Relaxed structures: Mn2IrPd

Biaxial strain was applied to Mn2IrPd in the (001) plane. Positive strain is tensile. Indices refer to the conventional cell of the ordered crystal (C2/m). The atoms and the rest of the lattice relaxed, so that the only stress is the imposed one.

Mn2IrPd (C2/m), -1% biaxial strain in the (001) plane, spin-polarized, relaxed in PBEsol:
{"group": "C2/m", "cell": {"a": 8.503, "b": 2.733, "c": 4.637, "beta": 100.4}, "sites": [["Ir", "2a", 0, 0, 0], ["Mn", "4i", 0.2471, 0.5, 0.2405], ["Pd", "2d", 0, 0.5, 0.5]]}

Mn2IrPd (C2/m), +1% biaxial strain in the (001) plane, spin-polarized, relaxed in PBEsol:
{"group": "C2/m", "cell": {"a": 8.675, "b": 2.789, "c": 4.588, "beta": 101.7}, "sites": [["Ir", "2a", 0, 0, 0], ["Mn", "4i", 0.2468, 0.5, 0.2402], ["Pd", "2d", 0, 0.5, 0.5]]}

Mn2IrPd (C2/m), +2% biaxial strain in the (001) plane, spin-polarized, relaxed in PBEsol:
{"group": "C2/m", "cell": {"a": 8.761, "b": 2.816, "c": 4.564, "beta": 102.41}, "sites": [["Ir", "2a", 0, 0, 0], ["Mn", "4i", 0.2467, 0.5, 0.2401], ["Pd", "2d", 0, 0.5, 0.5]]}

Mn2IrPd (C2/m), +2% biaxial strain in the (001) plane, other dimensions held, spin-polarized, relaxed in PBEsol:
{"group": "C2/m", "cell": {"a": 8.76, "b": 2.816, "c": 4.616, "beta": 101.25}, "sites": [["Ir", "2a", 0, 0, 0], ["Mn", "4i", 0.2464, 0.5, 0.2393], ["Pd", "2d", 0, 0.5, 0.5]]}
